Orthorhombic Nd2Cr3Co from first principles

The starting structure is that of Sc2RuFe3 (P63/mmc), with Sc replaced by Nd, Ru replaced by Co, and Fe replaced by Cr.

VASP relaxed the atoms and the lattice in PBE, with PBE PAW potentials (Cr_pv, Co, Nd_3), a 520 eV cutoff, Gaussian smearing of 0.1 eV and 6×6×3 k-points along the computed cell's own vectors. The spins are collinear and spin–orbit coupling is left out, so no moment has an orbital part. An atom's moment is the part within a sphere round it, so the atoms' moments needn't add up to the cell's. In a test, such moments on V to Ni lay typically 0.2 to 0.4 μB from measured ordered moments. In a test, a search of spin orders like the one below ended with antiparallel spins for three in four known antiferromagnets, and with parallel ones for seven in eight ferromagnets.

Computing times, on virtual CPUs of a shared Intel Xeon server
Method | k-points | Work | Runs | Total CPU time
PBE (VASP) | 6×6×3 | 1 cell of 12 atoms, relaxed | 14 | 6.1 h
A total includes any relaxation, mostly from another method's geometry, and further runs for band edges, spin states, other properties or references, whose cells and meshes can differ.

The 4f electrons of Nd are frozen in the core, as in Nd³⁺, so no computed moment includes theirs. By Hund's rules the free ion has 3.27 μB, from spin and orbit together, and a crystal's field can lower that. The PBE formation energy is against the pure elements, each relaxed by the same method, and has no fitted corrections. In a test on known compounds, such values lay typically 0.05 eV per atom from measured enthalpies, and over 0.18 in one case of ten.

The crystal is orthorhombic, Cmcm (No. 63), with a = 5.762 Å, b = 8.444 Å, c = 9.204 Å. These and the sites are of the conventional cell, and the computed one has 12 atoms.

Element | Site | Position | Spin moment in PBE, without the 4f electrons of Nd (μB)
Cr | 8g | 0.2622, 0.4319, 1/4 | 2.76
Cr | 4c | 0, 0.1812, 1/4 | −2.67
Co | 4a | 0, 0, 0 | 0.13
Nd | 8f | 0, 0.6769, 0.0617 | −0.05

Property | Method and value
Net spin moment of the 12-atom cell, without the 4f electrons of Nd | PBE gives 6.23 μB
Formation energy | PBE gives 0.307 eV/atom
Volume | PBE gives 18.66 Å³ per atom

In PBE the state given has antiparallel spins that don't cancel, and no gap or one of under 0.1 eV. Its spins started with sizes of 3 μB on Cr and 2.5 μB on Co. The crystal was first relaxed from a start with parallel spins, and two other patterns of signs were then tried at that geometry. The lower lay 64 meV per atom of Co or Cr below the first state, so it was relaxed in its turn and is the one given. The first had parallel spins, with a net moment of 2.27 μB for this cell. An order that wasn't tried may lie lower. The relaxation kept the symmetry of the atoms and their starting spins. Any distortions of under 0.02 Å were then averaged out. The crystal started in the space group P63/mmc and ended in Cmcm. That change may belong to this one state at 0 K, and need not be seen in a sample.

As the formation energy is positive, the crystal is unstable against its elements in this method.